Computed properties of CuCrNI (R3m)

The starting structure is that of CuCrS2 (R3m), with S replaced by equal parts of N and I in one ordered arrangement.

How was it computed?
VASP relaxed the cell in rev-vdW-DF2, with PBE PAW potentials (N, Cr_pv, Cu, I), a 520 eV cutoff, Gaussian smearing of 0.1 eV. That geometry also served for r2SCAN+rVV10 (VASP).

Computing times, on virtual CPUs of a shared Intel Xeon server
Method | k-points | One run
rev-vdW-DF2 (VASP) | 12×12×12 | 3.6 min on 4 CPUs
r2SCAN+rVV10 (VASP) | 12×12×12 | 8.9 min on 6 CPUs
One run is the wall time to compute the 4-atom cell from scratch, at fixed geometry with those k-points, plus any analysis of its bands, orbitals and charges, which differs between methods.

A machine-learned potential finds that this structure, once disturbed, distorts and gains at least 214 meV per atom. The formation energy's elemental references include the I2 molecule. The Fermi velocity is from interpolated bands, which at times puts it 10 to 20% too low. The density of states is a broadened average over interpolated bands, and can be 20% or more from the value at the Fermi level itself. Bulk CuCrNI was computed with parallel spins. At its relaxed geometry under PBEsol, the lower of two antiparallel starts ends about 30 meV per magnetic atom lower, so the moment, gap and stability given are not the ground state's.

What does the calculation predict?
Property | rev-vdW-DF2 | r2SCAN+rVV10
Formation energy (eV/atom) | 0.056 | n/a
Spin moment per atom (μB) | 0.80 | 0.81
Volume per atom (Å³) | 17.57 | n/a
Density of states at E_F (states/eV per atom) | 0.54 | 0.46
Mean Fermi velocity (10⁵ m/s) | 2.5 | 2.9

It has no band gap in rev-vdW-DF2, and the states at the Fermi level are mainly Cr d and I p.

What is known of its stability?
In rev-vdW-DF2 it is unstable against its elements.

Where are the atoms?
The crystal is trigonal (R3m). Its primitive cell in POSCAR format:
CuCrNI
1.0
3.4261 0 0
-1.7131 -2.9671 0
0 1.9781 -6.9126
N Cr Cu I
1 1 1 1
Direct
0.7277 0.4554 0.1831
0.0544 0.1088 0.1631
0.8201 0.6402 0.4602
0.2415 0.4831 0.7246